Relaxed structures: CsSnTeS2

In CsSnTeS2, every Sn atom was replaced by Ge or Pb. Each began in the structure of CsSnTeS2, and the atoms and the lattice relaxed within its symmetry.

CsSnTeS2 (P1), relaxed in r2SCAN (our DFT code):
10
Lattice="7.1627 0.4845 0.158 -1.9151 7.5418 0.0638 -3.3662 -2.6276 6.6686" pbc="T T T"
S 2.829 5.645 0.318
Sn 4.404 3.838 0.613
Te -0.641 4.93 1.623
Cs 0.302 0.989 2.651
S 3.879 2.488 2.685
S -2.243 2.926 4.101
Cs 1.678 4.781 4.753
S 2.564 0.686 5.433
Te -0.875 -0.763 6.149
Sn -2.49 1.474 6.127

CsSnTeS2 (P1), relaxed in r2SCAN+SOC (our DFT code):
10
Lattice="7.1658 0.4835 0.1565 -1.9166 7.5329 0.0705 -3.3694 -2.6188 6.6729" pbc="T T T"
S 2.831 5.64 0.319
Sn 4.406 3.834 0.615
Te -0.641 4.927 1.626
Cs 0.298 0.99 2.657
S 3.879 2.487 2.69
S -2.246 2.928 4.106
Cs 1.679 4.779 4.757
S 2.562 0.689 5.439
Sn -2.492 1.477 6.133
Te -0.877 -0.762 6.157

CsSnTeS2 (P1), relaxed in MS-B86bl (VASP):
10
Lattice="7.2246 0.493 0.2113 -1.9621 8.1146 0.1098 -3.3409 -2.7596 6.7162" pbc="T T T"
S 2.829 5.925 0.321
Sn 4.426 4.131 0.684
Te -0.707 5.286 1.603
Cs 0.356 1.064 2.73
S 3.917 2.746 2.752
S -2.24 3.089 4.151
Cs 1.727 5.23 4.876
S 2.649 0.751 5.6
Sn -2.499 1.62 6.19
Te -0.85 -0.6 6.277

CsSnTeS2 (P1), relaxed in r2SCAN-L (VASP):
10
Lattice="7.1496 0.485 0.1497 -1.9051 7.4491 0.0684 -3.3703 -2.5969 6.6776" pbc="T T T"
S 2.827 5.601 0.324
Sn 4.399 3.789 0.611
Te -0.629 4.875 1.634
Cs 0.298 0.98 2.656
S 3.872 2.443 2.691
S -2.246 2.912 4.103
Cs 1.664 4.721 4.758
S 2.549 0.688 5.424
Te -0.876 -0.785 6.147
Sn -2.487 1.461 6.132

CsSnTeS2 (P1), relaxed in ωB97X (VASP):
10
Lattice="7.1731 0.4988 0.2049 -1.9041 7.5737 0.0393 -3.3283 -2.6547 6.5543" pbc="T T T"
S 2.842 5.625 0.362
Sn 4.427 3.884 0.654
Te -0.633 4.967 1.565
Cs 0.384 0.999 2.611
S 3.961 2.478 2.663
S -2.255 2.92 4.031
Cs 1.683 4.852 4.694
S 2.599 0.662 5.411
Te -0.85 -0.744 5.994
Sn -2.454 1.446 6.009

CsSnTeS2 (P1), relaxed in HSE06 (VASP):
10
Lattice="7.1624 0.4884 0.2046 -1.924 7.7371 0.0736 -3.3193 -2.6704 6.5817" pbc="T T T"
S 2.825 5.725 0.32
Sn 4.398 3.945 0.648
Te -0.669 5.054 1.606
Cs 0.346 1.009 2.655
S 3.896 2.573 2.688
S -2.224 2.975 4.048
Cs 1.721 4.968 4.74
S 2.615 0.697 5.435
Te -0.851 -0.693 6.1
Sn -2.462 1.523 6.061

CsSnTeS2 (P1), relaxed in optB88-vdW (CP2K):
10
Lattice="7.2716 0.31 0.0588 -2.1051 7.1917 0.0692 -3.4617 -2.4409 6.836" pbc="T T T"
S 2.87 5.466 0.357
Sn 4.417 3.564 0.566
Te -0.603 4.693 1.679
Cs 0.027 0.786 2.64
S 3.825 2.232 2.708
S -2.357 2.933 4.191
Cs 1.573 4.416 4.715
S 2.419 0.601 5.422
Te -1.024 -0.841 6.289
Sn -2.623 1.454 6.253

CsGeTeS2 (P1), relaxed in PBEsol (our DFT code):
10
Lattice="7.0493 1.4154 1.184 -0.8652 7.403 -0.2413 -2.5995 -3.1135 5.8696" pbc="T T T"
Te 0.349 4.85 1.32
Ge 5.123 5.143 1.83
S 3.235 6.127 1.956
Cs 1.784 1.281 2.352
S 5.261 3.052 2.824
S -1.346 2.345 3.557
Te -0.296 -1.457 4.424
Ge -1.801 0.516 4.857
Cs 2.55 5.231 5.37
S 3.065 1.435 5.571

CsGeTeS2 (P1), relaxed in r2SCAN+SOC (our DFT code):
10
Lattice="7.2243 1.5283 1.3001 -0.8272 7.5607 -0.0946 -2.6422 -3.0821 5.9684" pbc="T T T"
Te 0.394 4.914 1.298
Ge 5.319 5.324 2.024
S 3.491 6.359 2.244
Cs 1.866 1.326 2.513
S 5.462 3.243 3.019
S -1.4 2.42 3.656
Te -0.334 -1.343 4.605
Ge -1.859 0.602 4.956
Cs 2.67 5.535 5.705
S 3.165 1.654 5.85

CsGeTeS2 (P1), relaxed in r2SCAN-L (VASP):
10
Lattice="7.1771 1.4813 1.249 -0.8481 7.49 -0.1351 -2.6457 -3.0785 5.9565" pbc="T T T"
Te 0.381 4.876 1.3
Ge 5.257 5.242 1.955
S 3.424 6.285 2.149
Cs 1.833 1.306 2.474
S 5.38 3.153 2.954
S -1.402 2.395 3.63
Te -0.33 -1.373 4.586
Ge -1.857 0.574 4.939
Cs 2.612 5.425 5.601
S 3.117 1.581 5.766

CsGeTeS2 (P1), relaxed in HSE06 (VASP):
10
Lattice="7.2725 1.6206 1.397 -0.7792 7.6835 -0.0067 -2.6174 -3.0771 5.9523" pbc="T T T"
Te 0.409 4.955 1.312
Ge 5.388 5.461 2.156
S 3.565 6.485 2.4
Cs 1.914 1.379 2.57
S 5.551 3.396 3.154
S -1.368 2.476 3.674
Te -0.301 -1.269 4.632
Ge -1.835 0.662 4.967
Cs 2.808 5.782 5.88
S 3.249 1.808 5.969

CsGeTeS2 (P1), relaxed in optB88-vdW (CP2K):
10
Lattice="7.081 1.3298 1.0354 -0.9562 7.4976 -0.2841 -2.724 -3.1793 6.0259" pbc="T T T"
Te 0.344 4.881 1.339
Ge 5.083 5.122 1.693
S 3.24 6.248 1.741
Cs 1.667 1.227 2.349
S 5.069 2.986 2.73
S -1.459 2.344 3.642
Te -0.387 -1.517 4.616
Ge -1.906 0.485 4.98
Cs 2.406 5.16 5.223
S 2.946 1.304 5.572

CsGeTeS2 (P1), held on the lattice of CsSnTeS2, relaxed in r2SCAN (our DFT code):
10
Lattice="7.164 0.4756 0.1539 -1.9247 7.5372 0.071 -3.3684 -2.6157 6.6739" pbc="T T T"
S 3.268 5.881 1.032
Ge 4.788 4.393 1.062
Te 0.052 4.842 1.364
Cs 0.169 0.707 2.39
S 4.116 2.599 2.46
S -2.418 2.803 4.218
Cs 1.482 4.608 4.836
Te -1.238 -0.772 5.742
S 2.059 0.871 5.673
Ge -2.924 1.054 5.718

CsGeTeS2 (P1), held on the lattice of CsSnTeS2, relaxed in PBEsol (our DFT code):
10
Lattice="7.0838 0.4779 0.1244 -1.8837 7.2502 0.153 -3.3689 -2.4618 6.6568" pbc="T T T"
S 3.132 5.717 0.841
Ge 4.666 4.22 0.999
Te -0.003 4.732 1.412
Cs -0.026 0.65 2.43
S 3.894 2.54 2.473
S -2.303 2.71 4.199
Cs 1.641 4.546 4.813
S 2.069 0.806 5.648
Ge -2.857 1.073 5.803
Te -1.058 -0.662 6.053

CsGeTeS2 (P1), held on the lattice of CsSnTeS2, relaxed in r2SCAN+SOC (our DFT code):
10
Lattice="7.1662 0.4798 0.1548 -1.9204 7.5302 0.0721 -3.3703 -2.6147 6.6747" pbc="T T T"
S 3.271 5.883 1.029
Ge 4.79 4.394 1.062
Te 0.053 4.839 1.367
Cs 0.164 0.704 2.394
S 4.114 2.602 2.46
S -2.413 2.799 4.215
Cs 1.489 4.608 4.836
S 2.063 0.873 5.674
Ge -2.921 1.052 5.719
Te -1.233 -0.778 5.751

CsGeTeS2 (P1), held on the lattice of CsSnTeS2, relaxed in optB88-vdW (CP2K):
10
Lattice="7.2718 0.3057 0.0583 -2.1105 7.1951 0.0632 -3.4608 -2.4459 6.8348" pbc="T T T"
S 3.191 5.599 0.829
Ge 4.719 4.055 0.939
Te -0.072 4.724 1.37
S 3.948 2.327 2.443
Cs -0.009 0.664 2.489
S -2.496 2.743 4.28
Cs 1.445 4.283 4.767
S 2.027 0.617 5.697
Ge -3.027 1.026 5.895
Te -1.223 -0.763 6.073
